Relaxed structures: C4S6

Biaxial strain was applied to C4S6 in the (010) plane. Positive strain is tensile. The atoms and the rest of the lattice relaxed, so that the only stress is the imposed one.

C4S6 (P21/c), relaxed in HSE06+D3 (VASP):
{"group": "P2_1/c", "cell": {"a": 5.967, "b": 6.715, "c": 10.751, "beta": 106.85}, "sites": [["C", "4e", 0.0699, 0.5051, 0.9602], ["C", "4e", 0.2089, 0.197, 0.102], ["S", "4e", 0.02, 0.7006, 0.8525], ["S", "4e", 0.277, 0.1788, 0.4773], ["S", "4e", 0.3523, 0.0003, 0.1737]]}

C4S6 (P21/c), relaxed in r2SCAN+D3(BJ) (our DFT code):
{"group": "P2_1/c", "cell": {"a": 5.762, "b": 6.688, "c": 10.478, "beta": 108.56}, "sites": [["C", "4e", 0.0742, 0.5066, 0.9607], ["C", "4e", 0.2139, 0.1893, 0.1034], ["S", "4e", 0.0274, 0.7086, 0.853], ["S", "4e", 0.2883, 0.1807, 0.4783], ["S", "4e", 0.3647, 0.5103, 0.6784]]}

C4S6 (P21/c), -1% biaxial strain in the (010) plane, relaxed in HSE06+D3 (VASP):
{"group": "P2_1/c", "cell": {"a": 5.911, "b": 6.79, "c": 10.648, "beta": 107.13}, "sites": [["C", "4e", 0.0708, 0.5054, 0.9601], ["C", "4e", 0.2084, 0.1982, 0.1014], ["S", "4e", 0.0223, 0.7004, 0.8527], ["S", "4e", 0.2786, 0.1776, 0.4768], ["S", "4e", 0.352, 0.0023, 0.173]]}

C4S6 (P21/c), -1% biaxial strain in the (010) plane, relaxed in rVV10 (our DFT code):
{"group": "P2_1/c", "cell": {"a": 5.692, "b": 6.792, "c": 10.326, "beta": 107.97}, "sites": [["C", "4e", 0.0758, 0.5074, 0.9599], ["C", "4e", 0.2144, 0.189, 0.1016], ["S", "4e", 0.0319, 0.7105, 0.852], ["S", "4e", 0.2931, 0.1793, 0.475], ["S", "4e", 0.3672, 0.5103, 0.6763]]}

C4S6 (P21/c), -1% biaxial strain in the (010) plane, relaxed in r2SCAN+D3(BJ) (our DFT code):
{"group": "P2_1/c", "cell": {"a": 5.698, "b": 6.785, "c": 10.374, "beta": 108.57}, "sites": [["C", "4e", 0.075, 0.5067, 0.9603], ["C", "4e", 0.2136, 0.1919, 0.1025], ["S", "4e", 0.0295, 0.7071, 0.8528], ["S", "4e", 0.2901, 0.1788, 0.4771], ["S", "4e", 0.3646, 0.5062, 0.6771]]}

C4S6 (P21/c), -2% biaxial strain in the (010) plane, relaxed in HSE06+D3 (VASP):
{"group": "P2_1/c", "cell": {"a": 5.851, "b": 6.89, "c": 10.54, "beta": 107.13}, "sites": [["C", "4e", 0.0717, 0.5055, 0.9598], ["C", "4e", 0.2078, 0.2008, 0.1009], ["S", "4e", 0.0246, 0.699, 0.8524], ["S", "4e", 0.2802, 0.1758, 0.4759], ["S", "4e", 0.3517, 0.0065, 0.1721]]}

C4S6 (P21/c), -2% biaxial strain in the (010) plane, relaxed in rVV10 (our DFT code):
{"group": "P2_1/c", "cell": {"a": 5.635, "b": 6.884, "c": 10.222, "beta": 107.97}, "sites": [["C", "4e", 0.0766, 0.5075, 0.9596], ["C", "4e", 0.2137, 0.1912, 0.1005], ["S", "4e", 0.0341, 0.7093, 0.8518], ["S", "4e", 0.2947, 0.1775, 0.4737], ["S", "4e", 0.3666, 0.5069, 0.6745]]}

C4S6 (P21/c), -2% biaxial strain in the (010) plane, relaxed in r2SCAN+D3(BJ) (our DFT code):
{"group": "P2_1/c", "cell": {"a": 5.641, "b": 6.876, "c": 10.269, "beta": 108.57}, "sites": [["C", "4e", 0.0759, 0.5068, 0.96], ["C", "4e", 0.2131, 0.1943, 0.1017], ["S", "4e", 0.0316, 0.7058, 0.8526], ["S", "4e", 0.2917, 0.177, 0.4759], ["S", "4e", 0.3643, 0.5025, 0.6756]]}

C4S6 (P21/c), -3% biaxial strain in the (010) plane, relaxed in HSE06+D3 (VASP):
{"group": "P2_1/c", "cell": {"a": 5.792, "b": 6.971, "c": 10.433, "beta": 107.13}, "sites": [["C", "4e", 0.0725, 0.5055, 0.9594], ["C", "4e", 0.2076, 0.2027, 0.1003], ["S", "4e", 0.0263, 0.6978, 0.8519], ["S", "4e", 0.2819, 0.1743, 0.4748], ["S", "4e", 0.3517, 0.0096, 0.1713]]}

C4S6 (P21/c), -3% biaxial strain in the (010) plane, relaxed in rVV10 (our DFT code):
{"group": "P2_1/c", "cell": {"a": 5.577, "b": 6.983, "c": 10.117, "beta": 107.97}, "sites": [["C", "4e", 0.0774, 0.5076, 0.9592], ["C", "4e", 0.213, 0.1936, 0.0992], ["S", "4e", 0.0362, 0.7079, 0.8518], ["S", "4e", 0.2962, 0.1756, 0.4723], ["S", "4e", 0.3657, 0.5032, 0.6722]]}

C4S6 (P21/c), -3% biaxial strain in the (010) plane, relaxed in r2SCAN+D3(BJ) (our DFT code):
{"group": "P2_1/c", "cell": {"a": 5.583, "b": 6.968, "c": 10.165, "beta": 108.57}, "sites": [["C", "4e", 0.0767, 0.5069, 0.9596], ["C", "4e", 0.2126, 0.1966, 0.1007], ["S", "4e", 0.0337, 0.7045, 0.8523], ["S", "4e", 0.2933, 0.1753, 0.4747], ["S", "4e", 0.3638, 0.001, 0.174]]}

C4S6 (P21/c), -3% biaxial strain in the (010) plane, other dimensions held, relaxed in HSE06+D3 (VASP):
{"group": "P2_1/c", "cell": {"a": 5.792, "b": 6.692, "c": 10.433, "beta": 107.13}, "sites": [["C", "4e", 0.0731, 0.5065, 0.9598], ["C", "4e", 0.2114, 0.1932, 0.1015], ["S", "4e", 0.0255, 0.7065, 0.8521], ["S", "4e", 0.2848, 0.1788, 0.476], ["S", "4e", 0.3591, 0.5051, 0.6746]]}

C4S6 (P21/c), -3% biaxial strain in the (010) plane, other dimensions held, relaxed in rVV10 (our DFT code):
{"group": "P2_1/c", "cell": {"a": 5.577, "b": 6.695, "c": 10.117, "beta": 107.97}, "sites": [["C", "4e", 0.0781, 0.5085, 0.9597], ["C", "4e", 0.2162, 0.184, 0.1011], ["S", "4e", 0.0364, 0.7166, 0.8519], ["S", "4e", 0.2985, 0.1809, 0.4736], ["S", "4e", 0.3738, 0.5172, 0.6778]]}

C4S6 (P21/c), -3% biaxial strain in the (010) plane, other dimensions held, relaxed in r2SCAN+D3(BJ) (our DFT code):
{"group": "P2_1/c", "cell": {"a": 5.583, "b": 6.695, "c": 10.165, "beta": 108.57}, "sites": [["C", "4e", 0.0773, 0.5078, 0.96], ["C", "4e", 0.2154, 0.187, 0.102], ["S", "4e", 0.0337, 0.713, 0.8527], ["S", "4e", 0.2954, 0.1804, 0.4757], ["S", "4e", 0.3707, 0.5131, 0.6783]]}
